Relaxed structures: Ga5Al7

One point defect at a time was put into Ga5Al7: Al vacancy (next to 6 Al and 6 Ga); Al vacancy (next to 8 Al and 4 Ga). The perfect cell has 36 atoms. Its lattice was held, and the atoms relaxed.

A neutral Al vacancy (next to 6 Al and 6 Ga) in Ga5Al7 (C2/m), 36-atom cell, relaxed in r2SCAN:
{"group": "C2/m", "cell": {"a": 14.738, "b": 8.503, "c": 10.758, "beta": 117.97}, "sites": [["Al", "4h", 0, 0.165, 0.5], ["Al", "4i", 0.0273, 0, 0.751], ["Al", "4i", 0.1395, 0.5, 0.2515], ["Al", "4i", 0.1658, 0.5, 0.9979], ["Al", "8j", 0.0277, 0.3323, 0.7486], ["Al", "8j", 0.1405, 0.1668, 0.2495], ["Al", "8j", 0.1671, 0.1661, 0.9986], ["Ga", "2a", 0, 0, 0], ["Ga", "4g", 0, 0.3343, 0], ["Ga", "4i", 0.1686, 0, 0.4944], ["Ga", "4i", 0.193, 0.5, 0.747], ["Ga", "8j", 0.1573, 0.336, 0.4947], ["Ga", "8j", 0.1964, 0.166, 0.7524]]}

A neutral Al vacancy (next to 6 Al and 6 Ga) in Ga5Al7 (C2/m), 36-atom cell, relaxed in PBEsol:
{"group": "C2/m", "cell": {"a": 14.826, "b": 8.527, "c": 10.787, "beta": 117.96}, "sites": [["Al", "4h", 0, 0.1661, 0.5], ["Al", "4i", 0.0267, 0, 0.7504], ["Al", "4i", 0.1391, 0.5, 0.2507], ["Al", "4i", 0.1656, 0.5, 0.9969], ["Al", "8j", 0.0273, 0.3328, 0.7472], ["Al", "8j", 0.1408, 0.1668, 0.2502], ["Al", "8j", 0.1669, 0.1662, 0.9987], ["Ga", "2a", 0, 0, 0], ["Ga", "4g", 0, 0.3341, 0], ["Ga", "4i", 0.1692, 0, 0.4965], ["Ga", "4i", 0.1918, 0.5, 0.7452], ["Ga", "8j", 0.1583, 0.336, 0.4963], ["Ga", "8j", 0.1963, 0.1656, 0.7524]]}

A neutral Al vacancy (next to 8 Al and 4 Ga) in Ga5Al7 (C2/m), 36-atom cell, relaxed in r2SCAN:
35
Lattice="0 8.5034 0 -7.3653 4.2517 0.2267 2.6147 4.2517 9.426" pbc="T T T"
Al -1.644 2.834 2.377
Al -1.644 5.676 2.354
Ga -4.12 7.086 2.428
Al -1.644 8.496 2.354
Ga -4.125 4.225 2.494
Al -6.532 5.664 2.51
Al -6.532 8.508 2.51
Ga -4.125 9.947 2.494
Al -6.566 11.338 2.453
Ga 0.121 2.834 4.618
Ga 0.144 5.723 4.607
Ga 0.144 8.45 4.607
Al -2.325 4.249 4.769
Al -2.381 7.086 4.774
Al -2.325 9.924 4.769
Ga -4.791 8.616 4.902
Ga -4.791 14.06 4.902
Al 1.66 5.682 7.004
Al 1.66 8.49 7.004
Ga -3.329 11.338 6.984
Al 1.699 11.338 6.999
Ga -0.758 7.086 7.138
Ga -0.722 9.911 7.127
Ga -0.722 12.765 7.127
Al -3.202 8.51 7.161
Al -3.202 14.166 7.161
Ga 2.524 4.268 9.33
Ga 2.524 9.904 9.33
Ga 2.498 7.086 9.423
Al -2.383 7.086 9.486
Al 0.044 8.501 9.497
Al -2.397 9.938 9.473
Al 0.061 11.338 9.458
Al -2.397 12.738 9.473
Al 0.044 14.175 9.497

A neutral Al vacancy (next to 8 Al and 4 Ga) in Ga5Al7 (C2/m), 36-atom cell, relaxed in PBEsol:
35
Lattice="0 8.5268 0 -7.4098 4.2634 0.2213 2.6382 4.2634 9.4527" pbc="T T T"
Al -1.647 2.842 2.377
Al -1.65 5.69 2.365
Ga -4.142 7.106 2.443
Al -1.65 8.522 2.365
Ga -4.15 4.234 2.51
Al -6.574 5.682 2.502
Al -6.574 8.53 2.502
Ga -4.15 9.978 2.51
Al -6.599 11.369 2.472
Ga 0.134 2.842 4.642
Ga 0.158 5.735 4.637
Ga 0.158 8.477 4.637
Al -2.343 4.256 4.775
Al -2.386 7.106 4.783
Al -2.343 9.955 4.775
Ga -4.816 8.636 4.899
Ga -4.816 14.102 4.899
Al 1.68 5.698 7.019
Al 1.68 8.513 7.019
Ga -3.338 11.369 7.001
Al 1.715 11.369 7.02
Ga -0.756 7.106 7.145
Ga -0.728 9.944 7.129
Ga -0.728 12.794 7.129
Al -3.218 8.532 7.179
Al -3.218 14.206 7.179
Ga 2.542 4.276 9.361
Ga 2.525 7.106 9.423
Ga 2.542 9.936 9.361
Al -2.391 7.106 9.519
Al 0.05 8.526 9.518
Al -2.404 9.965 9.496
Al 0.065 11.369 9.484
Al -2.404 12.773 9.496
Al 0.05 14.213 9.518
